PdCoOTe (R3m)

This crystal was modelled from PdCoOSe (R3m; itself made from PdCoO2 by substitution) by replacing Se by Te.

How was it computed?
GPAW relaxed the cell in PBEsol, with GPAW's PBE PAW data sets, plane waves to 800 eV, Gaussian smearing of 0.1 eV. That geometry also served for PBEsol+U (VASP; U = 4 eV on Co d) and r2SCAN (VASP).

Computing times, on virtual CPUs of a shared server
Method | k-points | One run
PBEsol (GPAW) | 14×14×14 | 9.3 min on 8 CPUs
PBEsol+U (VASP) | 14×14×14 | not given
r2SCAN (VASP) | 14×14×14 | not given
One run is the wall time to compute the 4-atom cell from scratch, at fixed geometry with those k-points, plus any analysis of its bands, orbitals and charges, which differs between methods.

A machine-learned potential finds that this structure, once disturbed, distorts and gains at least 41 meV per atom. The density of states is a broadened average over interpolated bands, and can be 20% or more from the value at the Fermi level itself. The Fermi velocity is from interpolated bands, which at times puts it 10 to 20% too low. The spins were started parallel, and another order may lie lower.

Where are the atoms?
The crystal is trigonal (R3m). Its primitive cell in extended XYZ format, in Å:
4
Lattice="0 2.7479 -1.5865 0 0 -3.1731 -7.1775 -0.916 1.5865" pbc="T T T"
O -2.395 0 0
Co -3.014 0.916 -1.587
Te -5.024 1.832 -3.173
Pd -0.333 0 0

What does the calculation predict?
Property | PBEsol | PBEsol+U | r2SCAN
Formation energy (eV/atom) | −0.174 | n/a | n/a
Spin moment per atom (μB) | 0.57 | 0.67 | 0.66
Volume per atom (Å³) | 15.65 | n/a | n/a
Density of states at E_F (states/eV per atom) | 0.67 | 0.47 | 0.48
Mean Fermi velocity (10⁵ m/s) | 3.1 | 5.0 | 4.6

It has no band gap in PBEsol, and the states at the Fermi level are mainly Co d and Pd d. Local-orbital PBE in the program CP2K has no result, as it failed a test of convergence. The machine-learned potential SevenNet-l3i5 has no result, as it relaxes the crystal to another structure.